Cubic RbKNaBi from first principles

This crystal was built from RbKNaSb (F-43m) by replacing Sb by Bi.

PBEsol: plane-wave DFT (VASP), gave the structure
HSE06: hybrid DFT (VASP), relaxed for itself
MACE-MPA-0: machine-learned potential, relaxed for itself
r2SCAN: meta-GGA DFT (VASP), relaxed for itself

Computing times, on virtual CPUs of a shared Intel Xeon server
Method | k-points | One run
PBEsol (VASP) | 7×7×7 | 20 s on 1 CPU
r2SCAN (VASP) | 7×7×7 | 79 s on 1 CPU
SCAN+rVV10 (VASP) | 7×7×7 | 78 s on 1 CPU
PBE0 (VASP) | 3×3×3 | 2.1 min on 1 CPU
HSE06 (VASP) | 3×3×3 | 2 min on 1 CPU
MACE-MPA-0 | n/a | under 1 s on 1 CPU
One run is the wall time to compute the 4-atom cell from scratch, at fixed geometry with those k-points, plus any analysis of its bands, orbitals and charges, which differs between methods. Semilocal runs correct the energies, forces and stresses of PBE0 (VASP) and HSE06 (VASP) for a coarse k-mesh, and a single run's time leaves them out.

Spin-orbit coupling is left out of the properties listed below, though the crystal holds Bi. The HSE06 k-mesh is coarse, which can put its gap about 0.05 eV off.

data_RbKNaBi
_symmetry_space_group_name_H-M 'F-43m'
_symmetry_Int_Tables_number 216
_cell_length_a 8.287
_cell_length_b 8.287
_cell_length_c 8.287
_cell_angle_alpha 90
_cell_angle_beta 90
_cell_angle_gamma 90
loop_
_atom_site_label
_atom_site_fract_x
_atom_site_fract_y
_atom_site_fract_z
Na1 0.25 0.25 0.75
K1 0.25 0.25 0.25
Rb1 0 0 0
Bi1 0 0 0.5

Property | PBEsol | HSE06 | MACE-MPA-0 | r2SCAN
Band gap (eV) | 0.12 | 0.55 | n/a | 0.63
Formation energy (eV/atom) | −0.372 | −0.418 | −0.353 | −0.500
Volume per atom (Å³) | 35.56 | 36.60 | 36.95 | 36.32
Bulk modulus (GPa) | 15 | n/a | 16 | n/a
Harmonic-mean electron mass (m_e) | n/a | 0.060 | n/a | 0.078
Harmonic-mean hole mass (m_e) | n/a | 0.18 | n/a | 0.23
Shear modulus (GPa) | 7 | n/a | 7 | n/a
Debye temperature from elasticity (K) | 135 | n/a | 135 | n/a

The PBEsol gap is so narrow that the bands may be crossed or inverted. PBE0 typically makes a semiconductor's gap 0.5 eV too wide. The hybrid PBE0 in the program VASP disagrees on the band gap, giving 1.16 eV.

At 0 K, PBEsol finds no imaginary vibration at the zone centre.